Relaxed structures: UO2Br

In a sheet of UO2Br, a fraction x of the Br atoms was replaced by Cl. Every composition used one cell of 16 atoms with 4 of these sites, and the atoms and the in-plane lattice relaxed.

A sheet of UO2Br, spin-polarized, relaxed in PBEsol:
16
Lattice="-3.9673 4.1113 0 -3.9673 -4.1113 0 0 0 20.6145" pbc="T T F"
Br -4.959 -2.056 6.593
Br -4.959 2.056 6.593
U -2.975 -2.056 8.747
O -6.943 0 8.718
O -2.975 0 8.718
U -2.975 2.056 8.747
O -4.959 -2.056 9.587
O -4.959 2.056 9.587
O -2.975 -2.056 11.028
O -2.975 2.056 11.028
U -4.959 -2.056 11.868
O -4.959 0 11.896
O -0.992 0 11.896
U -4.959 2.056 11.868
Br -2.975 -2.056 14.021
Br -2.975 2.056 14.021

A sheet of UO2Br, spin-polarized, relaxed in PBEsol+U+D4:
16
Lattice="-3.9543 4.1153 0 -3.9543 -4.1153 0 0 0 20.6145" pbc="T T F"
Br -4.943 -2.058 6.541
Br -4.943 2.058 6.541
U -2.966 -2.058 8.706
O -6.92 0 8.668
O -2.966 0 8.668
U -2.966 2.058 8.706
O -4.943 -2.058 9.579
O -4.943 2.058 9.579
O -2.966 -2.058 11.036
O -2.966 2.058 11.036
U -4.943 -2.058 11.908
O -4.943 0 11.947
O -0.989 0 11.947
U -4.943 2.058 11.908
Br -2.966 -2.058 14.073
Br -2.966 2.058 14.073

A sheet of UO2Br, spin-polarized, relaxed in r2SCAN:
16
Lattice="-3.961 4.1238 0 -3.961 -4.1238 0 0 0 20.6145" pbc="T T F"
Br -4.951 -2.062 6.513
Br -4.951 2.062 6.513
U -2.971 -2.062 8.693
O -6.932 0 8.663
O -2.971 0 8.663
U -2.971 2.062 8.693
O -4.951 -2.062 9.56
O -4.951 2.062 9.56
O -2.971 -2.062 11.055
O -2.971 2.062 11.055
U -4.951 -2.062 11.921
U -4.951 2.062 11.921
O -4.951 0 11.952
O -0.99 0 11.952
Br -2.971 -2.062 14.101
Br -2.971 2.062 14.101

A sheet of UO2Br, spin-polarized, relaxed in HSE06:
16
Lattice="-4.0164 4.0944 0 -4.0164 -4.0944 0 0 0 20.6145" pbc="T T F"
Br -5.02 -2.047 6.586
Br -5.02 2.047 6.586
U -3.012 -2.047 8.764
O -7.029 0 8.769
O -3.012 0 8.769
U -3.012 2.047 8.764
O -5.02 -2.047 9.594
O -5.02 2.047 9.594
O -3.012 -2.047 11.02
O -3.012 2.047 11.02
O -5.02 0 11.845
O -1.004 0 11.845
U -5.02 -2.047 11.85
U -5.02 2.047 11.85
Br -3.012 -2.047 14.029
Br -3.012 2.047 14.029

A sheet of U4O8Br3Cl, spin-polarized, relaxed in PBEsol:
16
Lattice="-3.9559 4.1111 0 -3.9559 -4.1111 0 0 0 20.6084" pbc="T T F"
Br -4.951 -2.056 6.596
Br -4.939 2.056 6.596
U -2.967 -2.056 8.745
O -6.923 0.003 8.722
O -2.967 -0.003 8.722
U -2.967 2.056 8.761
O -4.949 -2.056 9.592
O -4.941 2.056 9.592
O -2.967 -2.056 11.01
O -2.967 2.056 11.046
U -4.936 -2.056 11.886
O -4.945 0 11.911
O -0.989 0 11.911
U -4.954 2.056 11.886
Cl -2.967 -2.056 13.854
Br -2.967 2.056 14.038

A sheet of U4O8Br3Cl, spin-polarized, relaxed in r2SCAN:
16
Lattice="-3.9898 4.1213 0 -3.9898 -4.1213 0 0 0 20.6084" pbc="T T F"
Br -4.992 -2.061 6.562
Br -4.983 2.061 6.562
U -2.992 -2.061 8.735
O -6.982 0.002 8.702
O -2.992 -0.002 8.702
U -2.992 2.061 8.744
O -4.994 -2.061 9.599
O -4.981 2.061 9.599
O -2.992 -2.061 11.034
O -2.992 2.061 11.076
U -4.981 -2.061 11.902
O -4.987 0 11.873
O -0.997 0 11.873
U -4.994 2.061 11.902
Cl -2.992 -2.061 13.906
Br -2.992 2.061 14.096

A sheet of U2O4BrCl, spin-polarized, relaxed in PBEsol:
16
Lattice="-3.9443 4.1109 0 -3.9443 -4.1109 0 0 0 20.5845" pbc="T T F"
Br -4.936 -2.055 6.564
Cl -4.925 2.055 6.748
U -2.949 -2.055 8.712
O -6.902 0.003 8.693
O -2.958 -0.003 8.693
U -2.967 2.055 8.727
O -4.935 -2.055 9.558
O -4.926 2.055 9.595
O -2.962 -2.055 10.989
O -2.954 2.055 11.026
U -4.922 -2.055 11.858
O -4.931 0.003 11.892
O -0.986 -0.003 11.892
U -4.94 2.055 11.873
Cl -2.964 -2.055 13.836
Br -2.952 2.055 14.021

A sheet of U2O4BrCl, spin-polarized, relaxed in r2SCAN:
16
Lattice="-3.979 4.1209 0 -3.979 -4.1209 0 0 0 20.5845" pbc="T T F"
Br -4.983 -2.06 6.497
Cl -4.974 2.06 6.72
U -2.985 2.06 8.641
O -6.974 -0.015 8.689
O -2.995 0.015 8.689
U -3.015 -2.06 8.757
O -4.996 -2.06 9.522
O -4.957 2.06 9.608
O -3.001 -2.06 10.977
O -2.962 2.06 11.062
U -4.943 2.06 11.827
U -4.973 -2.06 11.944
O -4.963 -0.015 11.896
O -0.984 0.015 11.896
Cl -2.984 -2.06 13.864
Br -2.975 2.06 14.088

A sheet of U4O8BrCl3, spin-polarized, relaxed in PBEsol:
16
Lattice="-3.9332 4.111 0 -3.9332 -4.111 0 0 0 20.5605" pbc="T T F"
Br -4.917 -2.055 6.557
Cl -4.917 2.055 6.742
U -2.941 -2.055 8.716
O -6.883 0 8.688
O -2.95 0 8.688
U -2.959 2.055 8.716
O -4.917 -2.055 9.554
O -4.917 2.055 9.592
O -2.954 -2.055 10.999
O -2.945 2.055 10.999
U -4.917 -2.055 11.868
O -4.917 0.003 11.898
O -0.983 -0.003 11.898
U -4.917 2.055 11.882
Cl -2.956 -2.056 13.844
Cl -2.944 2.055 13.844

A sheet of U4O8BrCl3, spin-polarized, relaxed in r2SCAN:
16
Lattice="-3.9656 4.1205 0 -3.9656 -4.1205 0 0 0 20.5605" pbc="T T F"
Br -4.957 -2.06 6.498
Cl -4.957 2.06 6.689
U -2.968 -2.06 8.694
O -6.94 0 8.725
O -2.974 0 8.725
U -2.98 2.06 8.694
O -4.957 -2.06 9.53
O -4.957 2.06 9.574
O -2.982 -2.06 11
O -2.966 2.06 11
U -4.957 -2.06 11.879
O -4.957 0.003 11.919
O -0.991 -0.003 11.919
U -4.957 2.06 11.886
Cl -2.979 -2.06 13.876
Cl -2.969 2.06 13.876

A sheet of UO2Cl, spin-polarized, relaxed in PBEsol:
16
Lattice="-3.9221 4.111 0 -3.9221 -4.111 0 0 0 20.5365" pbc="T T F"
Cl -4.903 -2.056 6.71
Cl -4.903 2.056 6.71
U -2.942 -2.056 8.683
O -6.864 0 8.658
O -2.942 0 8.658
U -2.942 2.056 8.683
O -4.903 -2.056 9.558
O -4.903 2.056 9.558
O -2.942 -2.056 10.978
O -2.942 2.056 10.978
U -4.903 -2.056 11.853
O -4.903 0 11.879
O -0.981 0 11.879
U -4.903 2.056 11.853
Cl -2.942 -2.056 13.826
Cl -2.942 2.056 13.826

A sheet of UO2Cl, spin-polarized, relaxed in PBEsol+U+D4:
16
Lattice="-3.9134 4.1163 0 -3.9134 -4.1163 0 0 0 20.5365" pbc="T T F"
Cl -4.892 -2.058 6.661
Cl -4.892 2.058 6.661
U -2.935 -2.058 8.646
O -6.848 0 8.604
O -2.935 0 8.604
U -2.935 2.058 8.646
O -4.892 -2.058 9.551
O -4.892 2.058 9.551
O -2.935 -2.058 10.986
O -2.935 2.058 10.986
U -4.892 -2.058 11.89
O -4.892 0 11.933
O -0.978 0 11.933
U -4.892 2.058 11.89
Cl -2.935 -2.058 13.875
Cl -2.935 2.058 13.875

A sheet of UO2Cl, spin-polarized, relaxed in r2SCAN:
16
Lattice="-3.9117 4.1225 0 -3.9117 -4.1225 0 0 0 20.5365" pbc="T T F"
Cl -4.89 -2.061 6.628
Cl -4.89 2.061 6.628
U -2.934 -2.061 8.627
O -6.846 0 8.596
O -2.934 0 8.596
U -2.934 2.061 8.627
O -4.89 -2.061 9.527
O -4.89 2.061 9.527
O -2.934 -2.061 11.009
O -2.934 2.061 11.009
U -4.89 -2.061 11.909
O -4.89 0 11.941
O -0.978 0 11.941
U -4.89 2.061 11.909
Cl -2.934 -2.061 13.909
Cl -2.934 2.061 13.909
